Relaxed structures: Pb3SSeTe

In Pb3SSeTe, one Pb atom in 12 (next to 3 S and 3 Se) was replaced by Ag, Au or Bi. All runs used one cell of 24 atoms, in which the atoms and the lattice relaxed.

Pb3SSeTe (P3m1), relaxed in LDA (GPAW):
{"group": "P3m1", "cell": {"a": 4.297, "c": 10.521}, "sites": [["Pb", "1a", 0, 0, 0.9782], ["Pb", "1b", "1/3", "2/3", 0.6765], ["Pb", "1c", "2/3", "1/3", 0.3489], ["S", "1c", "2/3", "1/3", 0.8251], ["Se", "1a", 0, 0, 0.5098], ["Te", "1b", "1/3", "2/3", 0.1615]]}

Ag substituting for Pb (next to 3 S and 3 Se) in Pb3SSeTe (P3m1), 1 in 12, relaxed in LDA (GPAW):
{"group": "P3m1", "cell": {"a": 8.459, "c": 10.502}, "sites": [["Ag", "1a", 0, 0, 0.3162], ["Pb", "1b", "1/3", "2/3", 0.0251], ["Pb", "1c", "2/3", "1/3", 0.6383], ["Pb", "3d", 0.0007, 0.5004, 0.3255], ["Pb", "3d", 0.1652, 0.3305, 0.6516], ["Pb", "3d", 0.3295, 0.1648, 0.0276], ["S", "1c", "2/3", "1/3", 0.175], ["S", "3d", 0.1608, 0.3216, 0.181], ["Se", "1b", "1/3", "2/3", 0.4905], ["Se", "3d", 0.3191, 0.1596, 0.4815], ["Te", "1a", 0, 0, 0.8392], ["Te", "3d", 0.5012, 0.0024, 0.838]]}

Au substituting for Pb (next to 3 S and 3 Se) in Pb3SSeTe (P3m1), 1 in 12, relaxed in LDA (GPAW):
{"group": "P3m1", "cell": {"a": 8.488, "c": 10.609}, "sites": [["Au", "1a", 0, 0, 0.2226], ["Pb", "1b", "1/3", "2/3", 0.0223], ["Pb", "1c", "2/3", "1/3", 0.6452], ["Pb", "3d", 0.1636, 0.3272, 0.6495], ["Pb", "3d", 0.3348, 0.1674, 0.024], ["Pb", "3d", 0.5006, 0.0012, 0.3289], ["S", "1c", "2/3", "1/3", 0.1805], ["S", "3d", 0.166, 0.3319, 0.188], ["Se", "1b", "1/3", "2/3", 0.4966], ["Se", "3d", 0.3337, 0.1668, 0.4949], ["Te", "1a", 0, 0, 0.8433], ["Te", "3d", 0.0033, 0.5016, 0.8446]]}

Bi substituting for Pb (next to 3 S and 3 Se) in Pb3SSeTe (P3m1), 1 in 12, relaxed in LDA (GPAW):
{"group": "P3m1", "cell": {"a": 8.652, "c": 10.353}, "sites": [["Bi", "1a", 0, 0, 0.3247], ["Pb", "1b", "1/3", "2/3", 0.0252], ["Pb", "1c", "2/3", "1/3", 0.6535], ["Pb", "3d", 0.167, 0.3341, 0.6513], ["Pb", "3d", 0.3333, 0.1667, 0.0238], ["Pb", "3d", 0.5003, 0.0006, 0.3242], ["S", "1c", "2/3", "1/3", 0.1731], ["S", "3d", 0.161, 0.322, 0.1771], ["Se", "1b", "1/3", "2/3", 0.4878], ["Se", "3d", 0.3288, 0.1644, 0.4852], ["Te", "1a", 0, 0, 0.837], ["Te", "3d", 0.0018, 0.5009, 0.8379]]}
